Relaxed structures: SnGeSeTe

Sheets with different numbers of (001) layers were taken from layered SnGeSeTe, stacked as in the bulk. Indices refer to the conventional cell of the ordered crystal (Pm). Each sheet stands free in vacuum, and its atoms and in-plane lattice relaxed.

SnGeSeTe (Pm), relaxed in rev-vdW-DF2 (VASP):
{"group": "Pm", "cell": {"a": 4.6, "b": 4.171, "c": 11.608, "beta": 90.57}, "sites": [["Ge", "1b", 0.1237, 0.5, 0.8708], ["Ge", "1b", 0.3982, 0.5, 0.3834], ["Se", "1a", 0.4831, 0, 0.859], ["Se", "1b", 0.013, 0.5, 0.6554], ["Sn", "1a", 0.6064, 0, 0.6213], ["Sn", "1a", 0.9117, 0, 0.0991], ["Te", "1a", 0.9938, 0, 0.3631], ["Te", "1b", 0.4702, 0.5, 0.148]]}

A sheet of SnGeSeTe (Pm), 1 layer, relaxed in rev-vdW-DF2 (VASP):
8
Lattice="4.1976 0 0 0 4.5938 0 0 0 21.9681" pbc="T T F"
Sn 0 4.289 6.659
Te 2.099 2.199 7.017
Te 0 4.541 9.592
Ge 2.099 1.828 9.759
Sn 0 2.628 12.655
Se 2.099 4.528 12.89
Se 0 2.095 15.342
Ge 2.099 0.406 15.393

A sheet of SnGeSeTe (Pm), 1 layer, relaxed in r2SCAN+rVV10 (VASP):
8
Lattice="4.1255 0 0 0 4.7059 0 0 0 21.9681" pbc="T T F"
Sn 0 4.366 6.713
Te 2.063 2.288 6.97
Te 0 0.016 9.608
Ge 2.063 1.883 9.691
Sn 0 2.727 12.653
Se 2.063 4.577 12.962
Se 0 2.081 15.289
Ge 2.063 0.417 15.421

A sheet of SnGeSeTe (Pm), 2 layers, relaxed in rev-vdW-DF2 (VASP):
16
Lattice="4.1787 0 0 0 4.6104 0 0 0 33.5682" pbc="T T F"
Sn 0 4.308 6.668
Te 2.089 2.221 7.082
Te 0 4.571 9.606
Ge 2.089 1.839 9.829
Sn 0 2.677 12.615
Se 2.089 4.546 12.956
Se 0 2.117 15.312
Ge 2.089 0.462 15.488
Sn 0 4.114 18.147
Te 2.089 2.063 18.639
Te 0 4.415 21.132
Ge 2.089 1.66 21.402
Sn 0 2.538 24.215
Se 2.089 4.441 24.454
Se 0 1.996 26.908
Ge 2.089 0.305 26.959

A sheet of SnGeSeTe (Pm), 2 layers, relaxed in r2SCAN+rVV10 (VASP):
16
Lattice="4.1142 0 0 0 4.7179 0 0 0 33.5682" pbc="T T F"
Sn 0 4.373 6.741
Te 2.057 2.297 7.027
Te 0 0.019 9.639
Ge 2.057 1.886 9.751
Sn 0 2.768 12.637
Se 2.057 4.59 13.029
Se 0 2.108 15.28
Ge 2.057 0.48 15.514
Sn 0 4.186 18.176
Te 2.057 2.147 18.622
Te 0 4.587 21.121
Ge 2.057 1.711 21.354
Sn 0 2.635 24.202
Se 2.057 4.491 24.507
Se 0 1.988 26.844
Ge 2.057 0.322 26.969
